Relaxed structures: LaPdCdCu

In LaPdCdCu, every Pd atom was replaced by Pt or Au. Each began in the structure of LaPdCdCu, and the atoms and the lattice relaxed within its symmetry.

LaPdCdCu (F-43m), unstable to distortion according to a learned potential, relaxed in PBE (SIESTA):
{"group": "F-43m", "cell": {"a": 6.981}, "sites": [["Cd", "4b", 0, 0, 0.5], ["Cu", "4d", 0.25, 0.25, 0.75], ["La", "4a", 0, 0, 0], ["Pd", "4c", 0.25, 0.25, 0.25]]}

LaPtCdCu (F-43m), unstable to distortion according to a learned potential, relaxed in PBE (SIESTA):
{"group": "F-43m", "cell": {"a": 6.978}, "sites": [["Cd", "4b", 0, 0, 0.5], ["Cu", "4d", 0.25, 0.25, 0.75], ["La", "4a", 0, 0, 0], ["Pt", "4c", 0.25, 0.25, 0.25]]}

LaAuCdCu (F-43m), unstable to distortion according to a learned potential, relaxed in PBE (SIESTA):
{"group": "F-43m", "cell": {"a": 7.074}, "sites": [["Au", "4c", 0.25, 0.25, 0.25], ["Cd", "4b", 0, 0, 0.5], ["Cu", "4d", 0.25, 0.25, 0.75], ["La", "4a", 0, 0, 0]]}
